Relaxed structures: Ga2Al4PAs5

One point defect at a time was put into Ga2Al4PAs5: Al vacancy (site 4 of 4); As-on-Ga antisite (site 1 of 2). The perfect cell has 36 atoms. Its lattice was held, and the atoms relaxed.

A neutral Al vacancy (site 4 of 4) in Ga2Al4PAs5 (P3m1), 36-atom cell, relaxed in PBEsol (Quantum ESPRESSO):
{"group": "P31m", "cell": {"a": 6.908, "c": 19.519}, "sites": [["Al", "2b", "1/3", "2/3", 0.6648], ["Al", "3c", 0, 0.3333, 0.3381], ["Al", "3c", 0, 0.6656, 0.9975], ["Al", "3c", 0, 0.673, 0.509], ["As", "1a", 0, 0, 0.0404], ["As", "2b", "1/3", "2/3", 0.0411], ["As", "3c", 0, 0.2965, 0.7002], ["As", "3c", 0, 0.3334, 0.2109], ["As", "3c", 0, 0.6664, 0.8708], ["As", "3c", 0, 0.6677, 0.3808], ["Ga", "1a", 0, 0, 0.1673], ["Ga", "2b", "1/3", "2/3", 0.1677], ["Ga", "3c", 0, 0.3308, 0.8253], ["P", "1a", 0, 0, 0.5492], ["P", "2b", "1/3", "2/3", 0.5427]]}

A neutral As-on-Ga antisite (site 1 of 2) in Ga2Al4PAs5 (P3m1), 36-atom cell, relaxed in PBEsol (Quantum ESPRESSO):
{"group": "P31m", "cell": {"a": 6.908, "c": 19.519}, "sites": [["Al", "1a", 0, 0, 0.6629], ["Al", "2b", "1/3", "2/3", 0.6632], ["Al", "3c", 0, 0.3341, 0.3385], ["Al", "3c", 0, 0.6632, 0.9968], ["Al", "3c", 0, 0.6671, 0.5058], ["As", "1a", 0, 0, 0.0311], ["As", "1a", 0, 0, 0.1658], ["As", "2b", "1/3", "2/3", 0.0411], ["As", "3c", 0, 0.3328, 0.7046], ["As", "3c", 0, 0.3464, 0.2134], ["As", "3c", 0, 0.6645, 0.8718], ["As", "3c", 0, 0.6672, 0.3801], ["Ga", "2b", "1/3", "2/3", 0.1665], ["Ga", "3c", 0, 0.3322, 0.8298], ["P", "1a", 0, 0, 0.5421], ["P", "2b", "1/3", "2/3", 0.542]]}
